Relaxed structures: Ti2Sn

Films of Ti2Sn with (001) faces were cut to different thicknesses. Each has the bulk's composition, and bare surfaces. The in-plane lattice was held at the bulk's, and all atoms relaxed.

Ti2Sn (I4/mmm), relaxed in r2SCAN (our DFT code):
{"group": "I4/mmm", "cell": {"a": 3.471, "c": 9.078}, "sites": [["Sn", "2a", 0, 0, 0], ["Ti", "4e", 0, 0, 0.3298]]}

Ti2Sn (I4/mmm), relaxed in LDA (our DFT code):
{"group": "I4/mmm", "cell": {"a": 3.409, "c": 8.891}, "sites": [["Sn", "2a", 0, 0, 0], ["Ti", "4e", 0, 0, 0.3293]]}

Ti2Sn (I4/mmm), relaxed in BEEF-vdW (VASP):
{"group": "I4/mmm", "cell": {"a": 3.483, "c": 9.141}, "sites": [["Sn", "2a", 0, 0, 0], ["Ti", "4e", 0, 0, 0.3287]]}

Ti2Sn (I4/mmm), relaxed in r2SCAN+SOC (our DFT code):
{"group": "I4/mmm", "cell": {"a": 3.47, "c": 9.076}, "sites": [["Sn", "2a", 0, 0, 0], ["Ti", "4e", 0, 0, 0.3299]]}

The (001) surface of Ti2Sn (I4/mmm), 4.5 Å film, relaxed in r2SCAN (our DFT code):
3
Lattice="3.4707 0 0 0 3.4707 0 0 0 16.0681" pbc="T T F"
Ti 0 0 6.733
Sn 1.735 1.735 8.034
Ti 0 0 9.335

The (001) surface of Ti2Sn (I4/mmm), 4.5 Å film, relaxed in PBEsol (VASP):
3
Lattice="3.4412 0 0 0 3.4412 0 0 0 16.0681" pbc="T T F"
Ti 0 0 6.725
Sn 1.721 1.721 8.034
Ti 0 0 9.343

The (001) surface of Ti2Sn (I4/mmm), 4.5 Å film, relaxed in LDA (our DFT code):
3
Lattice="3.4094 0 0 0 3.4094 0 0 0 16.0681" pbc="T T F"
Ti 0 0 6.747
Sn 1.705 1.705 8.034
Ti 0 0 9.321

The (001) surface of Ti2Sn (I4/mmm), 4.5 Å film, relaxed in BEEF-vdW (VASP):
3
Lattice="3.4834 0 0 0 3.4834 0 0 0 16.0681" pbc="T T F"
Ti 0 0 6.699
Sn 1.742 1.742 8.034
Ti 0 0 9.369

The (001) surface of Ti2Sn (I4/mmm), 4.5 Å film, relaxed in r2SCAN+SOC (our DFT code):
3
Lattice="3.4704 0 0 0 3.4704 0 0 0 16.0681" pbc="T T F"
Ti 0 0 6.733
Sn 1.735 1.735 8.034
Ti 0 0 9.335

The (001) surface of Ti2Sn (I4/mmm), 9.0 Å film, relaxed in r2SCAN (our DFT code):
6
Lattice="3.4707 0 0 0 3.4707 0 0 0 20.5648" pbc="T T F"
Ti 0 0 6.661
Sn 1.735 1.735 8.052
Ti 0 0 9.516
Ti 1.735 1.735 11.048
Sn 0 0 12.513
Ti 1.735 1.735 13.904

The (001) surface of Ti2Sn (I4/mmm), 9.0 Å film, relaxed in PBEsol (VASP):
6
Lattice="3.4412 0 0 0 3.4412 0 0 0 20.5648" pbc="T T F"
Ti 0 0 6.662
Sn 1.721 1.721 8.068
Ti 0 0 9.527
Ti 1.721 1.721 11.038
Sn 0 0 12.497
Ti 1.721 1.721 13.903

The (001) surface of Ti2Sn (I4/mmm), 9.0 Å film, relaxed in LDA (our DFT code):
6
Lattice="3.4094 0 0 0 3.4094 0 0 0 20.5648" pbc="T T F"
Ti 0 0 6.718
Sn 1.705 1.705 8.093
Ti 0 0 9.534
Ti 1.705 1.705 11.031
Sn 0 0 12.471
Ti 1.705 1.705 13.847

The (001) surface of Ti2Sn (I4/mmm), 9.0 Å film, relaxed in BEEF-vdW (VASP):
6
Lattice="3.4834 0 0 0 3.4834 0 0 0 20.5648" pbc="T T F"
Ti 0 0 6.595
Sn 1.742 1.742 8.031
Ti 0 0 9.525
Ti 1.742 1.742 11.04
Sn 0 0 12.534
Ti 1.742 1.742 13.97

The (001) surface of Ti2Sn (I4/mmm), 9.0 Å film, relaxed in r2SCAN+SOC (our DFT code):
6
Lattice="3.4704 0 0 0 3.4704 0 0 0 20.5648" pbc="T T F"
Ti 0 0 6.663
Sn 1.735 1.735 8.053
Ti 0 0 9.516
Ti 1.735 1.735 11.049
Sn 0 0 12.512
Ti 1.735 1.735 13.902

The (001) surface of Ti2Sn (I4/mmm), 13.5 Å film, relaxed in r2SCAN (our DFT code):
9
Lattice="3.4707 0 0 0 3.4707 0 0 0 25.0615" pbc="T T F"
Ti 0 0 6.616
Sn 1.735 1.735 8.035
Ti 0 0 9.493
Ti 1.735 1.735 10.983
Sn 0 0 12.531
Ti 1.735 1.735 14.078
Ti 0 0 15.568
Sn 1.735 1.735 17.026
Ti 0 0 18.446

The (001) surface of Ti2Sn (I4/mmm), 13.5 Å film, relaxed in PBEsol (VASP):
9
Lattice="3.4412 0 0 0 3.4412 0 0 0 25.0615" pbc="T T F"
Ti 0 0 6.635
Sn 1.721 1.721 8.069
Ti 0 0 9.53
Ti 1.721 1.721 10.999
Sn 0 0 12.531
Ti 1.721 1.721 14.062
Ti 0 0 15.532
Sn 1.721 1.721 16.992
Ti 0 0 18.427

The (001) surface of Ti2Sn (I4/mmm), 13.5 Å film, relaxed in LDA (our DFT code):
9
Lattice="3.4094 0 0 0 3.4094 0 0 0 25.0615" pbc="T T F"
Ti 0 0 6.712
Sn 1.705 1.705 8.123
Ti 0 0 9.566
Ti 1.705 1.705 11.022
Sn 0 0 12.531
Ti 1.705 1.705 14.039
Ti 0 0 15.496
Sn 1.705 1.705 16.939
Ti 0 0 18.349

The (001) surface of Ti2Sn (I4/mmm), 13.5 Å film, relaxed in BEEF-vdW (VASP):
9
Lattice="3.4834 0 0 0 3.4834 0 0 0 25.0615" pbc="T T F"
Ti 0 0 6.534
Sn 1.742 1.742 7.995
Ti 0 0 9.486
Ti 1.742 1.742 10.962
Sn 0 0 12.531
Ti 1.742 1.742 14.099
Ti 0 0 15.576
Sn 1.742 1.742 17.067
Ti 0 0 18.527

The (001) surface of Ti2Sn (I4/mmm), 13.5 Å film, relaxed in r2SCAN+SOC (our DFT code):
9
Lattice="3.4704 0 0 0 3.4704 0 0 0 25.0615" pbc="T T F"
Ti 0 0 6.617
Sn 1.735 1.735 8.036
Ti 0 0 9.493
Ti 1.735 1.735 10.984
Sn 0 0 12.531
Ti 1.735 1.735 14.077
Ti 0 0 15.568
Sn 1.735 1.735 17.026
Ti 0 0 18.444

The (001) surface of Ti2Sn (I4/mmm), 18.0 Å film, relaxed in r2SCAN (our DFT code):
12
Lattice="3.4707 0 0 0 3.4707 0 0 0 29.5582" pbc="T T F"
Ti 0 0 6.603
Sn 1.735 1.735 8.014
Ti 0 0 9.467
Ti 1.735 1.735 10.964
Sn 0 0 12.517
Ti 1.735 1.735 14.055
Ti 0 0 15.503
Sn 1.735 1.735 17.041
Ti 0 0 18.595
Ti 1.735 1.735 20.091
Sn 0 0 21.544
Ti 1.735 1.735 22.955

The (001) surface of Ti2Sn (I4/mmm), 18.0 Å film, relaxed in PBEsol (VASP):
12
Lattice="3.4412 0 0 0 3.4412 0 0 0 29.5582" pbc="T T F"
Ti 0 0 6.636
Sn 1.721 1.721 8.067
Ti 0 0 9.523
Ti 1.721 1.721 10.998
Sn 0 0 12.536
Ti 1.721 1.721 14.063
Ti 0 0 15.495
Sn 1.721 1.721 17.022
Ti 0 0 18.561
Ti 1.721 1.721 20.035
Sn 0 0 21.491
Ti 1.721 1.721 22.922

The (001) surface of Ti2Sn (I4/mmm), 18.0 Å film, relaxed in LDA (our DFT code):
12
Lattice="3.4094 0 0 0 3.4094 0 0 0 29.5582" pbc="T T F"
Ti 0 0 6.74
Sn 1.705 1.705 8.147
Ti 0 0 9.587
Ti 1.705 1.705 11.046
Sn 0 0 12.564
Ti 1.705 1.705 14.07
Ti 0 0 15.488
Sn 1.705 1.705 16.995
Ti 0 0 18.512
Ti 1.705 1.705 19.972
Sn 0 0 21.412
Ti 1.705 1.705 22.818

The (001) surface of Ti2Sn (I4/mmm), 18.0 Å film, relaxed in BEEF-vdW (VASP):
12
Lattice="3.4834 0 0 0 3.4834 0 0 0 29.5582" pbc="T T F"
Ti 0 0 6.5
Sn 1.742 1.742 7.955
Ti 0 0 9.442
Ti 1.742 1.742 10.923
Sn 0 0 12.497
Ti 1.742 1.742 14.059
Ti 0 0 15.5
Sn 1.742 1.742 17.061
Ti 0 0 18.635
Ti 1.742 1.742 20.116
Sn 0 0 21.603
Ti 1.742 1.742 23.058

The (001) surface of Ti2Sn (I4/mmm), 18.0 Å film, relaxed in r2SCAN+SOC (our DFT code):
12
Lattice="3.4704 0 0 0 3.4704 0 0 0 29.5582" pbc="T T F"
Ti 0 0 6.605
Sn 1.735 1.735 8.015
Ti 0 0 9.468
Ti 1.735 1.735 10.965
Sn 0 0 12.518
Ti 1.735 1.735 14.055
Ti 0 0 15.503
Sn 1.735 1.735 17.04
Ti 0 0 18.593
Ti 1.735 1.735 20.091
Sn 0 0 21.543
Ti 1.735 1.735 22.953
